Trigonal RhNi2Te6 from first principles

The starting structure is a calculated one from the Alexandria database (agm005690030).

Method
r2SCAN: meta-GGA DFT (our DFT code), gave the structure
HSE06: hybrid DFT (our DFT code), at the r2SCAN geometry
PBEsol: plane-wave DFT (our DFT code), relaxed for itself
PET-OMat-S: machine-learned potential, relaxed for itself

Computing times, on virtual CPUs of a shared AMD EPYC server
Method | k-points | One run
r2SCAN (our DFT code) | 5×5×6 | 55 s on 1 CPU
r2SCAN (VASP) | 5×5×6 | not given
PBEsol (our DFT code) | 5×5×6 | 36 s on 1 CPU
r2SCAN+rVV10 (our DFT code) | 5×5×6 | 37 s on 1 CPU
HSE06 (our DFT code) | 5×5×6 | 51 s on 6 CPUs
PET-OMat-S | n/a | under 1 s on 1 CPU
PBEsol+DMFT (w2dynamics) | 6×6×6 | not given
One run is the wall time to compute the 9-atom cell from scratch, at fixed geometry with those k-points, plus any analysis of its bands, orbitals and charges, which differs between methods. DMFT's k-points and times are for primitive cells, which can have fewer atoms, and one run covers its bands and all the iterations of its loop.

The properties listed below are for a state with no moment on Ni. HSE06 tends to make a metal's bands too wide and its moments too large, so a GGA is often nearer to measurement. The density of states is a broadened average over interpolated bands, and can be 20% or more from the value at the Fermi level itself.

Structure
Trigonal, P-31m (No. 162), with a = 6.773 Å, c = 5.477 Å
Ni 2c (1/3, 2/3, 0)
Rh 1a (0, 0, 0)
Te 6k (0, 0.3409, 0.236)

Properties
Property | r2SCAN | HSE06 | PBEsol | PET-OMat-S
Formation energy (eV/atom) | −0.310 | n/a | −0.318 | −0.302
Volume per atom (Å³) | 24.18 | n/a | 22.39 | 23.83
Bulk modulus (GPa) | n/a | n/a | 64 | 48
Density of states at E_F (states/eV per atom) | 0.38 | 0.27 | 0.42 | n/a
Shear modulus (GPa) | n/a | n/a | 29 | 19
Debye temperature from elasticity (K) | n/a | n/a | 222 | 181
Highest phonon at Γ (cm⁻¹) | n/a | n/a | 227 | 215

It has no band gap in r2SCAN, and the states at the Fermi level are mainly Te p and Ni d. It has none in HSE06 either. Dynamical mean-field theory (PBEsol+DMFT in w2dynamics; U = 8.5 eV and J = 0.93 eV on Ni d; U = 4.5 eV and J = 0.67 eV on Rh d; a static U of 2 eV on Te p) describes the paramagnet at 600 K. Such results depend on U and J, and some true Mott insulators stay metals. The paramagnet is a Fermi liquid. It has a mass enhancement of 1.1 and no large unscreened d moment.

Stability
At 0 K, PBEsol finds no imaginary vibration at the zone centre.